Relaxed structures: HfZrO4

In HfZrO4, a fraction x of the Zr atoms was replaced by Sn. Every composition used one cell of 12 atoms with 2 of these sites, and the atoms and the lattice relaxed.

Hf2ZrSnO8 (I-42m), relaxed in PBEsol (VASP):
{"group": "I-42m", "cell": {"a": 5.053, "c": 10.424}, "sites": [["Hf", "4d", 0, 0.5, 0.25], ["O", "8i", 0.2225, 0.2225, 0.6548], ["O", "8i", 0.2372, 0.2372, 0.9006], ["Sn", "2a", 0, 0, 0], ["Zr", "2b", 0, 0, 0.5]]}

HfSnO4 (P-4m2), relaxed in PBEsol (VASP):
{"group": "P-4m2", "cell": {"a": 3.558, "c": 5.299}, "sites": [["Hf", "1a", 0, 0, 0], ["O", "2g", 0, 0.5, 0.3091], ["O", "2g", 0, 0.5, 0.8161], ["Sn", "1c", 0.5, 0.5, 0.5]]}
